Relaxed structures: LaScO3

Hydrostatic pressure was applied to LaScO3. The atoms and the lattice relaxed at each pressure.

LaScO3 (I4/mcm), unstable to distortion according to a learned potential, relaxed in PBEsol (Quantum ESPRESSO):
{"group": "I4/mcm", "cell": {"a": 5.651, "c": 8.102}, "sites": [["La", "4b", 0, 0.5, 0.25], ["O", "4a", 0, 0, 0.25], ["O", "8h", 0.176, 0.324, 0], ["Sc", "4c", 0, 0, 0]]}

LaScO3 (I4/mcm), at 2.5 GPa, relaxed in PBEsol (Quantum ESPRESSO):
{"group": "I4/mcm", "cell": {"a": 5.617, "c": 8.08}, "sites": [["La", "4b", 0, 0.5, 0.25], ["O", "4a", 0, 0, 0.25], ["O", "8h", 0.176, 0.324, 0], ["Sc", "4c", 0, 0, 0]]}

LaScO3 (I4/mcm), at 5 GPa, relaxed in PBEsol (Quantum ESPRESSO):
{"group": "I4/mcm", "cell": {"a": 5.586, "c": 8.058}, "sites": [["La", "4b", 0, 0.5, 0.25], ["O", "4a", 0, 0, 0.25], ["O", "8h", 0.176, 0.324, 0], ["Sc", "4c", 0, 0, 0]]}

LaScO3 (I4/mcm), at 7.5 GPa, relaxed in PBEsol (Quantum ESPRESSO):
{"group": "I4/mcm", "cell": {"a": 5.558, "c": 8.037}, "sites": [["La", "4b", 0, 0.5, 0.25], ["O", "4a", 0, 0, 0.25], ["O", "8h", 0.176, 0.324, 0], ["Sc", "4c", 0, 0, 0]]}

LaScO3 (I4/mcm), at 10 GPa, relaxed in PBEsol (Quantum ESPRESSO):
{"group": "I4/mcm", "cell": {"a": 5.531, "c": 8.016}, "sites": [["La", "4b", 0, 0.5, 0.25], ["O", "4a", 0, 0, 0.25], ["O", "8h", 0.1759, 0.3241, 0], ["Sc", "4c", 0, 0, 0]]}
